Crystal record: Ti2GaIn3 (R-3m)

Ti2GaIn3 was built from Hf2GaAl3 (R-3m) by replacing Hf by Ti, then replacing Al by In.

How was it computed?
The geometry is from r2SCAN (our DFT code, 500 eV cutoff) under symmetry constraints. Single-point runs followed with PBEsol+SOC (VASP). Values from PBEsol (our DFT code) follow a separate relaxation.

Computing times, on virtual CPUs of a shared AMD EPYC server
Method | k-points | One run
r2SCAN (our DFT code) | 8×8×8 | 42 s on 1 CPU
PBEsol (our DFT code) | 8×8×8 | 32 s on 1 CPU
PBEsol+SOC (VASP) | 8×8×8 | not given
r2SCAN+rVV10 (our DFT code) | 8×8×8 | 30 s on 1 CPU
PBEsol+DMFT (w2dynamics) | 8×8×8 | not given
One run is the wall time to compute the 6-atom cell from scratch, at fixed geometry with those k-points, plus any analysis of its bands, orbitals and charges, which differs between methods. DMFT's k-points and times are for primitive cells, which can have fewer atoms, and one run covers its bands and all the iterations of its loop.

A machine-learned potential finds that this structure, once disturbed, distorts and gains at least 282 meV per atom. The density of states is a broadened average over interpolated bands, and can be 20% or more from the value at the Fermi level itself.

Where are the atoms?
The crystal is trigonal (R-3m). Its primitive cell in POSCAR format:
Ti2GaIn3
1.0
2.8123 1.6237 4.3194
-2.8123 1.6237 4.3194
0 -3.2474 4.3194
In Ga Ti
3 1 2
Direct
0 0 0.5
0.5 0 0
0 0.5 0
0 0 0
0.3779 0.3779 0.3779
0.6221 0.6221 0.6221

What does the calculation predict?
Property | r2SCAN | PBEsol | PBEsol+SOC
Formation energy (eV/atom) | 0.095 | 0.119 | n/a
Volume per atom (Å³) | 19.72 | 19.36 | n/a
Bulk modulus (GPa) | 91 | 91 | n/a
Density of states at E_F (states/eV per atom) | 0.29 | 0.44 | 0.46
Shear modulus (GPa) | 45 | 45 | n/a

It has no band gap in r2SCAN, and the states at the Fermi level are mainly Ti d. With 11×11×11 k-points in place of 8×8×8, r2SCAN gives a density of states at E_F of 0.33 states/eV per atom. The machine-learned potential SevenNet-0 disagrees on the shear modulus, giving 11 GPa. Dynamical mean-field theory (PBEsol+DMFT in w2dynamics; U = 3.7 eV and J = 0.57 eV on Ti d) describes the paramagnet at 600 K. Such results depend on U and J. The paramagnet is a semimetal, or has a gap too narrow to survive at this temperature. It has no large unscreened d moment.

What is known of its stability?
At 0 K, PBEsol finds it unstable, with imaginary vibration at the zone centre (down to 77i cm⁻¹). In r2SCAN it is unstable against its elements.